Relaxed structures: BaSrMgTeO6

In BaSrMgTeO6, every Sr atom was replaced by Ca or Cd. Each began in the structure of BaSrMgTeO6, and the atoms and the lattice relaxed within its symmetry.

BaSrMgTeO6 (F-43m), relaxed in PBEsol (VASP):
{"group": "F-43m", "cell": {"a": 8.015}, "sites": [["Ba", "4c", 0.25, 0.25, 0.25], ["Mg", "4a", 0, 0, 0], ["O", "24f", 0, 0, 0.2587], ["Sr", "4d", 0.25, 0.25, 0.75], ["Te", "4b", 0, 0, 0.5]]}

BaSrMgTeO6 (F-43m), relaxed in r2SCAN (GPAW):
{"group": "F-43m", "cell": {"a": 8.033}, "sites": [["Ba", "4c", 0.25, 0.25, 0.25], ["Mg", "4a", 0, 0, 0], ["O", "24f", 0, 0, 0.2613], ["Sr", "4d", 0.25, 0.25, 0.75], ["Te", "4b", 0, 0, 0.5]]}

BaSrMgTeO6 (F-43m), relaxed in PBE+D3(BJ) (CP2K):
{"group": "F-43m", "cell": {"a": 8.116}, "sites": [["Ba", "4c", 0.25, 0.25, 0.25], ["Mg", "4a", 0, 0, 0], ["O", "24f", 0, 0, 0.2566], ["Sr", "4d", 0.25, 0.25, 0.75], ["Te", "4b", 0, 0, 0.5]]}

BaCaMgTeO6 (F-43m), unstable to distortion according to a learned potential, relaxed in PBE (GPAW):
{"group": "F-43m", "cell": {"a": 8.055}, "sites": [["Ba", "4c", 0.25, 0.25, 0.25], ["Ca", "4d", 0.25, 0.25, 0.75], ["Mg", "4a", 0, 0, 0], ["O", "24f", 0, 0, 0.2597], ["Te", "4b", 0, 0, 0.5]]}

BaCaMgTeO6 (F-43m), unstable to distortion according to a learned potential, relaxed in r2SCAN (GPAW):
{"group": "F-43m", "cell": {"a": 7.973}, "sites": [["Ba", "4c", 0.25, 0.25, 0.25], ["Ca", "4d", 0.25, 0.25, 0.75], ["Mg", "4a", 0, 0, 0], ["O", "24f", 0, 0, 0.2604], ["Te", "4b", 0, 0, 0.5]]}

BaCaMgTeO6 (F-43m), unstable to distortion according to a learned potential, relaxed in PBE+D3(BJ) (CP2K):
{"group": "F-43m", "cell": {"a": 8.057}, "sites": [["Ba", "4c", 0.25, 0.25, 0.25], ["Ca", "4d", 0.25, 0.25, 0.75], ["Mg", "4a", 0, 0, 0], ["O", "24f", 0, 0, 0.2559], ["Te", "4b", 0, 0, 0.5]]}

BaCdMgTeO6 (F-43m), unstable to distortion according to a learned potential, relaxed in PBE (GPAW):
{"group": "F-43m", "cell": {"a": 8.048}, "sites": [["Ba", "4c", 0.25, 0.25, 0.25], ["Cd", "4d", 0.25, 0.25, 0.75], ["Mg", "4a", 0, 0, 0], ["O", "24f", 0, 0, 0.2596], ["Te", "4b", 0, 0, 0.5]]}

BaCdMgTeO6 (F-43m), unstable to distortion according to a learned potential, relaxed in r2SCAN (GPAW):
{"group": "F-43m", "cell": {"a": 7.955}, "sites": [["Ba", "4c", 0.25, 0.25, 0.25], ["Cd", "4d", 0.25, 0.25, 0.75], ["Mg", "4a", 0, 0, 0], ["O", "24f", 0, 0, 0.2602], ["Te", "4b", 0, 0, 0.5]]}

BaCdMgTeO6 (F-43m), unstable to distortion according to a learned potential, relaxed in PBE+D3(BJ) (CP2K):
{"group": "F-43m", "cell": {"a": 8.053}, "sites": [["Ba", "4c", 0.25, 0.25, 0.25], ["Cd", "4d", 0.25, 0.25, 0.75], ["Mg", "4a", 0, 0, 0], ["O", "24f", 0, 0, 0.256], ["Te", "4b", 0, 0, 0.5]]}

BaCaMgTeO6 (F-43m), held on the lattice of BaSrMgTeO6, relaxed in PBEsol (VASP):
{"group": "F-43m", "cell": {"a": 8.015}, "sites": [["Ba", "4c", 0.25, 0.25, 0.25], ["Ca", "4d", 0.25, 0.25, 0.75], ["Mg", "4a", 0, 0, 0], ["O", "24f", 0, 0, 0.2587], ["Te", "4b", 0, 0, 0.5]]}

BaCaMgTeO6 (F-43m), held on the lattice of BaSrMgTeO6, relaxed in PBE (GPAW):
{"group": "F-43m", "cell": {"a": 8.117}, "sites": [["Ba", "4c", 0.25, 0.25, 0.25], ["Ca", "4d", 0.25, 0.25, 0.75], ["Mg", "4a", 0, 0, 0], ["O", "24f", 0, 0, 0.2605], ["Te", "4b", 0, 0, 0.5]]}

BaCaMgTeO6 (F-43m), held on the lattice of BaSrMgTeO6, relaxed in r2SCAN (GPAW):
{"group": "F-43m", "cell": {"a": 8.033}, "sites": [["Ba", "4c", 0.25, 0.25, 0.25], ["Ca", "4d", 0.25, 0.25, 0.75], ["Mg", "4a", 0, 0, 0], ["O", "24f", 0, 0, 0.2613], ["Te", "4b", 0, 0, 0.5]]}

BaCaMgTeO6 (F-43m), held on the lattice of BaSrMgTeO6, relaxed in PBE+D3(BJ) (CP2K):
{"group": "F-43m", "cell": {"a": 8.116}, "sites": [["Ba", "4c", 0.25, 0.25, 0.25], ["Ca", "4d", 0.25, 0.25, 0.75], ["Mg", "4a", 0, 0, 0], ["O", "24f", 0, 0, 0.2566], ["Te", "4b", 0, 0, 0.5]]}
